Crystal record: Sc6NiPt3Cu6 (P-6)

Sc6NiPt3Cu6 was built from Sc3Ni2Cu3 (P-62m) by replacing 75% of the Ni by Pt in an ordered pattern.

Method
r2SCAN: meta-GGA DFT (VASP), gave the structure
PBEsol: plane-wave DFT (VASP), relaxed for itself
PET-OMat-S: machine-learned potential, relaxed for itself

Computing times, on virtual CPUs of a shared AMD EPYC server
Method | k-points | One run
r2SCAN (VASP) | 6×6×5 | not given
r2SCAN (GPAW) | 6×6×5 | 13 min on 8 CPUs
PBEsol (VASP) | 6×6×5 | not given
PET-OMat-S | n/a | under 1 s on 1 CPU
One run is the wall time to compute the 16-atom cell from scratch, at fixed geometry with those k-points, plus any analysis of its bands, orbitals and charges, which differs between methods.

The properties listed below are for a state with no moment on Ni. The density of states is a broadened average over interpolated bands, and can be 20% or more from the value at the Fermi level itself. The k-mesh alone can make changes of about 3% in the density of states, so its trend here is hardly resolved.

Properties
Formation energy (eV/atom): r2SCAN gives −0.579, PBEsol gives −0.532, PET-OMat-S gives −0.559
Volume per atom (Å³): r2SCAN gives 16.76, PBEsol gives 16.36, PET-OMat-S gives 17.01
Bulk modulus (GPa): PET-OMat-S gives 102
Density of states within 0.4 eV of E_F (states/eV per atom): r2SCAN gives 0.65, PBEsol gives 0.70

It has no band gap in r2SCAN.

Stability
At 0 K, PET-OMat-S finds no imaginary vibration at the zone centre. Its r2SCAN energy of mixing from Sc3Ni2Cu3 and Sc3Pt2Cu3 in the P-62m structure is +4 meV/atom.

Structure
Hexagonal, P-6 (No. 174), with a = 6.601 Å, c = 7.107 Å
Sc 6l (0.0053, 0.6141, 0.255)
Pt 1e (2/3, 1/3, 0), 1f (2/3, 1/3, 1/2), 1c (1/3, 2/3, 0)
Ni 1d (1/3, 2/3, 1/2)
Cu 3j (0.2200, 0.0021, 0), 3k (0.0079, 0.2295, 1/2)